Trigonal Au2PdIn from first principles

This crystal was modelled from Au2AgIn (P3m1; itself made from Ag by substitution) by replacing Ag by Pd.

How was it computed?
The geometry is from PBEsol (VASP, 500 eV cutoff) under symmetry constraints. Values from the machine-learned potential SevenNet-l3i5 follow a separate relaxation.

Computing times, on virtual CPUs of a shared server
Method | k-points | One run
PBEsol (VASP) | 14×14×4 | 88 s on 1 CPU
MS2 (VASP) | 14×14×4 | 3.9 min on 2 CPUs
SevenNet-l3i5 | n/a | under 1 s on 1 CPU
One run is the wall time to compute the 4-atom cell from scratch, at fixed geometry with those k-points, plus any analysis of its bands, orbitals and charges, which differs between methods.

The plasma energy is the unscreened one, from the bands' slopes on the Fermi surface, which was sampled on a fine grid of its own, and not on the k-mesh. It is not the plasmon's energy, which is shifted by transitions between bands. Among metals that have been measured, Drude fits to optical data mostly come within 10% of such values for simple and noble metals. They are up to about 40% lower for transition metals and their compounds, and lower still for strongly correlated ones. The mean over directions is a root mean square. Spin-orbit coupling can matter with Au: in tests on metals with 5d elements, it lowered the plasma energy by 5% typically and 17% at most. The product ρλ of resistivity and mean free path follows from the Fermi surface alone, which was sampled on a fine grid of its own, and not on the k-mesh. It assumes one mean free path λ for all electrons, and gives neither ρ nor λ by itself. The smaller it is, the less resistivity a thin film's or wire's surfaces add. As a guide to real films it is rough: among metals that have been measured, fits to resistivity against thickness match it for some, and are larger for most, at times tenfold. The mean over directions is a harmonic one. Spin-orbit coupling can matter with Au: in tests on W and Pt, it raised ρλ by 10 to 25%.

Where are the atoms?
The crystal is trigonal (P3m1). Its primitive cell in POSCAR format:
Au2PdIn
1.0
3.0645 0 0
-1.5323 2.654 0
0 0 8.651
Pd In Au
1 1 2
Direct
0 0 0.0044
0.3333 0.6667 0.24
0 0 0.4994
0.6667 0.3333 0.7562

What does the calculation predict?
Method | Formation energy (eV/atom) | Volume per atom (Å³) | Drude plasma energy (mean over directions), in eV | Resistivity times mean free path, ρλ (mean over directions), in 10⁻¹⁶ Ω m²
PBEsol | −0.104 | 17.59 | 6.27 | 11.0
SevenNet-l3i5 | −0.118 | 18.66 | n/a | n/a

It has no band gap in PBEsol.

What is known of its stability?
At 0 K, SevenNet-l3i5 finds no imaginary vibration in a supercell of 64 atoms.